Relaxed structures: SnMoSe4

Hydrostatic pressure was applied to SnMoSe4. The atoms and the lattice relaxed at each pressure.

SnMoSe4 (Cm), relaxed in rev-vdW-DF2 (VASP):
{"group": "Cm", "cell": {"a": 12.097, "b": 3.495, "c": 6.717, "beta": 101.47}, "sites": [["Mo", "2a", 0.4946, 0.5, 0.6556], ["Se", "2a", 0.1346, 0.5, 0.8467], ["Se", "2a", 0.1417, 0, 0.4288], ["Se", "2a", 0.3592, 0.5, 0.3218], ["Se", "2a", 0.3633, 0, 0.7572], ["Sn", "2a", 0.0057, 0.5, 0.1562]]}

SnMoSe4 (Cm), relaxed in LDA (GPAW):
{"group": "Cm", "cell": {"a": 11.713, "b": 3.431, "c": 6.593, "beta": 101.57}, "sites": [["Mo", "2a", 0.4954, 0.5, 0.6571], ["Se", "2a", 0.137, 0.5, 0.8487], ["Se", "2a", 0.1438, 0, 0.4275], ["Se", "2a", 0.3572, 0.5, 0.3217], ["Se", "2a", 0.3611, 0, 0.757], ["Sn", "2a", 0.0046, 0.5, 0.1544]]}

SnMoSe4 (Cm), at 2 GPa, relaxed in r2SCAN+rVV10 (VASP) (doubtful: two programs disagree under rev-vdW-DF2):
{"group": "Cm", "cell": {"a": 11.969, "b": 3.49, "c": 6.526, "beta": 101.17}, "sites": [["Mo", "2a", 0.495, 0.5, 0.6592], ["Se", "2a", 0.1352, 0.5, 0.8519], ["Se", "2a", 0.1407, 0, 0.4198], ["Se", "2a", 0.3602, 0.5, 0.3147], ["Se", "2a", 0.3631, 0, 0.7611], ["Sn", "2a", 0.0047, 0.5, 0.1596]]}

SnMoSe4 (Cm), at 2 GPa, relaxed in rev-vdW-DF2 (VASP) (doubtful: two programs disagree under rev-vdW-DF2):
{"group": "Cm", "cell": {"a": 11.855, "b": 3.462, "c": 6.65, "beta": 102.1}, "sites": [["Mo", "2a", 0.4964, 0.5, 0.6576], ["Se", "2a", 0.1391, 0.5, 0.8532], ["Se", "2a", 0.1434, 0, 0.4272], ["Se", "2a", 0.3556, 0.5, 0.3192], ["Se", "2a", 0.3613, 0, 0.7557], ["Sn", "2a", 0.0032, 0.5, 0.1534]]}

SnMoSe4 (Cm), at 2 GPa, relaxed in LDA (GPAW):
{"group": "Cm", "cell": {"a": 11.549, "b": 3.399, "c": 6.536, "beta": 102.14}, "sites": [["Mo", "2a", 0.4966, 0.5, 0.6586], ["Se", "2a", 0.1406, 0.5, 0.8542], ["Se", "2a", 0.145, 0, 0.4267], ["Se", "2a", 0.3544, 0.5, 0.3191], ["Se", "2a", 0.3596, 0, 0.7556], ["Sn", "2a", 0.0027, 0.5, 0.1522]]}

SnMoSe4 (Cm), at 4 GPa, relaxed in r2SCAN+rVV10 (VASP):
{"group": "Cm", "cell": {"a": 11.768, "b": 3.462, "c": 6.483, "beta": 101.65}, "sites": [["Mo", "2a", 0.4962, 0.5, 0.6605], ["Se", "2a", 0.1386, 0.5, 0.8562], ["Se", "2a", 0.1423, 0, 0.4193], ["Se", "2a", 0.3574, 0.5, 0.3131], ["Se", "2a", 0.3614, 0, 0.7598], ["Sn", "2a", 0.003, 0.5, 0.1574]]}

SnMoSe4 (Cm), at 4 GPa, relaxed in rev-vdW-DF2 (VASP):
{"group": "Cm", "cell": {"a": 11.702, "b": 3.43, "c": 6.592, "beta": 102.44}, "sites": [["Mo", "2a", 0.4973, 0.5, 0.659], ["Se", "2a", 0.1421, 0.5, 0.8574], ["Se", "2a", 0.1445, 0, 0.4261], ["Se", "2a", 0.3534, 0.5, 0.3171], ["Se", "2a", 0.3598, 0, 0.755], ["Sn", "2a", 0.0018, 0.5, 0.1517]]}

SnMoSe4 (Cm), at 4 GPa, relaxed in LDA (GPAW):
{"group": "Cm", "cell": {"a": 11.432, "b": 3.37, "c": 6.485, "beta": 102.44}, "sites": [["Mo", "2a", 0.4973, 0.5, 0.6597], ["Se", "2a", 0.1432, 0.5, 0.8579], ["Se", "2a", 0.1458, 0, 0.426], ["Se", "2a", 0.3525, 0.5, 0.317], ["Se", "2a", 0.3583, 0, 0.7551], ["Sn", "2a", 0.0018, 0.5, 0.1506]]}

SnMoSe4 (Cm), at 8 GPa, relaxed in r2SCAN+rVV10 (VASP):
{"group": "Cm", "cell": {"a": 11.515, "b": 3.41, "c": 6.403, "beta": 102.11}, "sites": [["Mo", "2a", 0.4975, 0.5, 0.6623], ["Se", "2a", 0.1431, 0.5, 0.8618], ["Se", "2a", 0.1443, 0, 0.4183], ["Se", "2a", 0.354, 0.5, 0.3109], ["Se", "2a", 0.3589, 0, 0.7586], ["Sn", "2a", 0.0012, 0.5, 0.1544]]}

SnMoSe4 (Cm), at 8 GPa, relaxed in rev-vdW-DF2 (VASP):
{"group": "Cm", "cell": {"a": 11.494, "b": 3.374, "c": 6.494, "beta": 102.76}, "sites": [["Mo", "2a", 0.4982, 0.5, 0.661], ["Se", "2a", 0.1461, 0, 0.4246], ["Se", "2a", 0.1462, 0.5, 0.8631], ["Se", "2a", 0.3506, 0.5, 0.3141], ["Se", "2a", 0.3573, 0, 0.7545], ["Sn", "2a", 0.0005, 0.5, 0.149]]}

SnMoSe4 (Cm), at 8 GPa, relaxed in LDA (GPAW):
{"group": "Cm", "cell": {"a": 11.262, "b": 3.32, "c": 6.396, "beta": 102.75}, "sites": [["Mo", "2a", 0.4982, 0.5, 0.6615], ["Se", "2a", 0.147, 0.5, 0.8632], ["Se", "2a", 0.1471, 0, 0.4247], ["Se", "2a", 0.35, 0.5, 0.3143], ["Se", "2a", 0.3562, 0, 0.7545], ["Sn", "2a", 0.0005, 0.5, 0.1482]]}
